Relaxed structures: Fe3PdNi6

Films of Fe3PdNi6 were cut with (001), (010) or (100) faces. Each has the bulk's composition, and bare surfaces. Indices refer to the conventional cell of the ordered crystal (P21/m). The in-plane lattice was held at the bulk's, and all atoms relaxed.

Fe3PdNi6 (P21/m), spin-polarized, relaxed in r2SCAN:
{"group": "P2_1/m", "cell": {"a": 6.724, "b": 4.091, "c": 8.811, "beta": 109.37}, "sites": [["Fe", "2e", 0.0918, 0.75, 0.2265], ["Fe", "2e", 0.2985, 0.75, 0.0302], ["Fe", "2e", 0.3064, 0.25, 0.3664], ["Ni", "2e", 0.1051, 0.25, 0.0666], ["Ni", "2e", 0.1073, 0.75, 0.7446], ["Ni", "2e", 0.3091, 0.25, 0.8726], ["Ni", "2e", 0.3133, 0.75, 0.5367], ["Ni", "2e", 0.4894, 0.75, 0.3251], ["Ni", "2e", 0.4991, 0.75, 0.8323], ["Pd", "2e", 0.1102, 0.25, 0.5731]]}

The (001) surface of Fe3PdNi6 (P21/m), 8.2 Å film, spin-polarized, relaxed in PBEsol:
20
Lattice="6.6495 0 0 0 4.0657 0 0 0 20.6501" pbc="T T F"
Pd 5.644 1.016 6.719
Ni 0.47 3.049 6.779
Fe 2.801 3.049 7.402
Ni 1.484 1.016 7.654
Ni 5.166 3.049 8.2
Fe 3.805 1.016 8.441
Ni 0.957 3.049 9.043
Ni 6.18 1.016 9.205
Ni 3.304 3.049 9.796
Fe 1.909 1.016 10.068
Fe 5.688 3.049 10.582
Ni 4.293 1.016 10.854
Ni 1.417 3.049 11.445
Ni 6.641 1.016 11.607
Fe 3.793 3.049 12.209
Ni 2.432 1.016 12.45
Ni 6.114 3.049 12.996
Fe 4.797 1.016 13.248
Ni 0.478 1.016 13.871
Pd 1.953 3.049 13.931

The (001) surface of Fe3PdNi6 (P21/m), 8.2 Å film, spin-polarized, relaxed in r2SCAN:
20
Lattice="6.724 0 0 0 4.0911 0 0 0 20.6501" pbc="T T F"
Pd 5.729 1.023 6.677
Ni 0.479 3.068 6.732
Fe 2.839 3.068 7.345
Ni 1.518 1.023 7.629
Ni 5.244 3.068 8.177
Fe 3.887 1.023 8.425
Ni 0.974 3.068 9.006
Ni 6.257 1.023 9.188
Ni 3.331 3.068 9.784
Fe 1.909 1.023 10.084
Fe 5.774 3.068 10.566
Ni 4.352 1.023 10.867
Ni 1.426 3.068 11.463
Ni 6.709 1.023 11.644
Fe 3.796 3.068 12.225
Ni 2.439 1.023 12.473
Ni 6.165 3.068 13.021
Fe 4.843 1.023 13.306
Ni 0.48 1.023 13.918
Pd 1.954 3.068 13.973

The (010) surface of Fe3PdNi6 (P21/m), 8.1 Å film, spin-polarized, relaxed in PBEsol:
40
Lattice="8.7045 -0.0001 0 -2.1778 6.2828 0 0 0 19.0985" pbc="T T F"
Pd 1.807 5.618 6.316
Ni 6.243 0.649 6.528
Ni 3.955 1.954 6.529
Ni -0.427 4.347 6.55
Fe 1.795 0.603 6.558
Fe -0.412 1.89 6.592
Ni 1.748 3.053 6.558
Ni 6.175 3.167 6.586
Fe 4.029 4.369 6.56
Ni 6.186 5.636 6.556
Ni 0.377 0.648 8.54
Pd 4.724 0.659 8.5
Fe 2.519 1.933 8.54
Ni 0.359 3.149 8.544
Ni 4.739 3.189 8.542
Ni 2.534 4.35 8.491
Fe 6.907 4.417 8.536
Ni 0.319 5.631 8.494
Fe 4.744 5.68 8.529
Ni 6.912 1.912 8.555
Ni -0.385 4.371 10.544
Fe 1.782 0.603 10.57
Ni 6.208 0.651 10.604
Fe -0.381 1.865 10.563
Ni 3.993 1.932 10.608
Ni 1.788 3.093 10.556
Ni 6.167 3.134 10.554
Fe 4.008 4.349 10.559
Pd 1.803 5.624 10.599
Ni 6.15 5.635 10.558
Ni 0.34 0.646 12.542
Fe 2.498 1.914 12.538
Ni 6.953 1.936 12.549
Ni 0.352 3.116 12.512
Ni 4.779 3.23 12.54
Fe 6.939 4.393 12.506
Fe 4.732 5.679 12.54
Ni 2.571 4.329 12.569
Ni 0.283 5.633 12.57
Pd 4.72 0.664 12.782

The (010) surface of Fe3PdNi6 (P21/m), 8.1 Å film, spin-polarized, relaxed in r2SCAN:
40
Lattice="8.8114 -0.0174 0 -2.2171 6.348 0 0 0 19.0985" pbc="T T F"
Pd 1.817 5.662 6.298
Fe 1.8 0.563 6.486
Ni 6.302 0.655 6.501
Ni 4.001 1.963 6.516
Ni 1.754 3.047 6.536
Ni -0.438 4.384 6.539
Fe 4.054 4.363 6.489
Ni 6.254 5.665 6.545
Fe -0.438 1.898 6.566
Ni 6.246 3.193 6.559
Ni 0.401 0.687 8.536
Pd 4.775 0.679 8.496
Ni 6.986 1.944 8.54
Fe 2.583 2.026 8.535
Ni 0.369 3.2 8.535
Ni 4.813 3.253 8.529
Ni 2.57 4.427 8.462
Fe 7.028 4.456 8.54
Ni 0.328 5.723 8.481
Fe 4.793 5.809 8.49
Fe 1.801 0.521 10.608
Ni 6.266 0.608 10.617
Fe -0.433 1.874 10.559
Ni 4.025 1.903 10.636
Ni 1.781 3.078 10.57
Ni 6.225 3.131 10.563
Fe 4.011 4.304 10.563
Ni -0.392 4.387 10.559
Ni 6.193 5.643 10.562
Pd 1.82 5.651 10.602
Ni 0.348 3.137 12.539
Fe 7.033 4.433 12.532
Ni 0.34 0.666 12.554
Ni 7.033 1.947 12.56
Fe 2.541 1.967 12.61
Ni 4.84 3.284 12.562
Ni 2.593 4.367 12.583
Ni 0.293 5.675 12.597
Fe 4.794 5.768 12.612
Pd 4.777 0.669 12.8

The (100) surface of Fe3PdNi6 (P21/m), 12.6 Å film, spin-polarized, relaxed in PBEsol:
40
Lattice="4.0657 0 0 0 8.7045 0 0 0 24.3507" pbc="T T F"
Pd 1.016 4.679 6.441
Fe 3.049 1.784 6.588
Ni 1.016 0.429 6.685
Ni 3.049 6.167 6.717
Fe 1.016 2.553 7.813
Ni 3.049 3.96 7.801
Ni 1.016 6.92 7.803
Fe 3.049 8.305 7.812
Ni 3.049 1.763 8.972
Ni 1.016 4.752 9.014
Ni 1.016 0.361 9.079
Ni 3.049 6.158 9.061
Ni 1.016 2.574 10.205
Fe 3.049 4.014 10.243
Fe 1.016 6.89 10.292
Ni 3.049 8.296 10.273
Ni 1.016 0.263 11.54
Pd 3.049 1.776 11.485
Fe 1.016 4.759 11.527
Ni 3.049 6.174 11.53
Ni 3.049 4.085 12.811
Ni 1.016 6.88 12.82
Fe 3.049 8.294 12.824
Pd 1.016 2.573 12.866
Fe 1.016 0.335 14.108
Ni 3.049 1.775 14.146
Ni 1.016 4.757 14.078
Fe 3.049 6.164 14.058
Ni 3.049 3.988 15.272
Ni 1.016 6.895 15.289
Ni 3.049 8.301 15.337
Ni 1.016 2.586 15.379
Fe 3.049 1.796 16.538
Fe 1.016 4.748 16.539
Ni 3.049 6.133 16.548
Ni 1.016 0.389 16.55
Ni 1.016 6.886 17.634
Ni 3.049 3.92 17.665
Fe 1.016 2.565 17.762
Pd 3.049 8.375 17.909

The (100) surface of Fe3PdNi6 (P21/m), 12.6 Å film, spin-polarized, relaxed in r2SCAN:
40
Lattice="4.0911 0 0 0 8.8114 0 0 0 24.3507" pbc="T T F"
Pd 1.023 4.757 6.379
Fe 3.068 1.842 6.502
Ni 1.023 0.523 6.674
Ni 3.068 6.242 6.683
Fe 1.023 2.635 7.816
Ni 3.068 4.045 7.766
Ni 1.023 7.028 7.752
Fe 3.068 8.414 7.783
Ni 3.068 1.784 8.91
Ni 1.023 4.828 8.982
Ni 3.068 6.253 9.03
Ni 1.023 0.372 9.078
Ni 1.023 2.599 10.195
Fe 3.068 4.066 10.21
Fe 1.023 6.999 10.272
Ni 3.068 8.412 10.256
Ni 1.023 0.281 11.53
Pd 3.068 1.805 11.466
Fe 1.023 4.815 11.549
Ni 3.068 6.254 11.516
Ni 3.068 4.122 12.821
Ni 1.023 6.96 12.834
Fe 3.068 8.399 12.802
Pd 1.023 2.598 12.885
Fe 1.023 0.336 14.141
Ni 1.023 4.802 14.095
Fe 3.068 6.215 14.079
Ni 3.068 1.803 14.155
Ni 3.068 4.03 15.273
Ni 1.023 6.961 15.321
Ni 1.023 2.619 15.441
Ni 3.068 8.386 15.369
Fe 3.068 1.768 16.535
Ni 1.023 0.358 16.584
Fe 1.023 4.8 16.567
Ni 3.068 6.186 16.599
Ni 3.068 3.879 17.676
Ni 1.023 6.972 17.668
Fe 1.023 2.56 17.849
Pd 3.068 8.457 17.971
